Computed properties of Ag3Mn3VS8 (R-3m)

This crystal was modelled from Ag3Mn3VSe8 (R-3m) by replacing Se by S.

How was it computed?
The geometry is from PBEsol (our DFT code, 420 eV cutoff) under symmetry constraints. Single-point runs followed with the hybrid HSE06 (VASP).

Computing times, on virtual CPUs of a shared AMD EPYC server
Method | k-points | One run
PBEsol (our DFT code) | 5×5×5 | 95 s on 1 CPU
r2SCAN (our DFT code) | 5×5×5 | 80 s on 1 CPU
HLE17 (VASP) | 5×5×5 | not given
HSE06 (VASP) | 3×3×3 | not given
PBEsol+DMFT (w2dynamics) | 6×6×6 | not given
One run is the wall time to compute the 15-atom cell from scratch, at fixed geometry with those k-points, plus any analysis of its bands, orbitals and charges, which differs between methods. DMFT's k-points and times are for primitive cells, which can have fewer atoms, and one run covers its bands and all the iterations of its loop.

A machine-learned potential finds that this structure, once disturbed, distorts and gains at least 11 meV per atom. The formation energy's elemental references include antiferromagnetic fcc Mn and the S8 molecule. Bulk Ag3Mn3VS8 was computed with parallel spins. At its relaxed geometry under PBEsol, the lower of two antiparallel starts ends within 15 meV per magnetic atom, so the true order is left open.

Where are the atoms?
The crystal is trigonal (R-3m). Its primitive cell in fractional coordinates:
a, b, c = 7.493, 7.493, 7.493 Å; α, β, γ = 53.88°, 53.88°, 53.88°
V 0 0 0
Mn 0.5 0.5 0
Mn 0 0.5 0.5
Mn 0.5 0 0.5
S 0.2625 0.2625 0.2625
S 0.7375 0.7375 0.7375
S 0.2371 0.7359 0.2371
S 0.7629 0.2641 0.7629
S 0.2371 0.2371 0.7359
S 0.7629 0.7629 0.2641
S 0.7359 0.2371 0.2371
S 0.2641 0.7629 0.7629
Ag 0 0 0.5
Ag 0.5 0 0
Ag 0 0.5 0

What is known of its stability?
At 0 K, PBEsol finds no imaginary vibration at the zone centre, though r2SCAN in our DFT code finds almost no stiffness against one strain.

What does the calculation predict?
Method | Formation energy (eV/atom) | Spin moment per atom (μB) | Volume per atom (Å³) | Bulk modulus (GPa)
PBEsol | −0.457 | 0.79 | 17.00 | 61
HSE06 | n/a | 0.87 | n/a | n/a

It has no band gap in PBEsol, and the states at the Fermi level are mainly Mn d and V d. r2SCAN in our DFT code disagrees on the formation energy, giving −0.715 eV/atom. Local-orbital LDA in the program CP2K has no result, as it didn't converge within the allowed steps. The hybrid HSE06 in our DFT code has no result, as its electronic state failed the program's own checks. Dynamical mean-field theory (PBEsol+DMFT in w2dynamics; U = 6 eV and J = 0.76 eV on Mn d; U = 4.9 eV and J = 0.64 eV on V d; a static U of 3 eV on S p) describes the paramagnet at 600 K. Such results depend on U and J, and some true Mott insulators stay metals. The paramagnet is a bad metal, in which d electrons of Mn scatter too strongly to form quasiparticles, so it has no mass enhancement. It has unscreened d moments of up to 3.5 μB.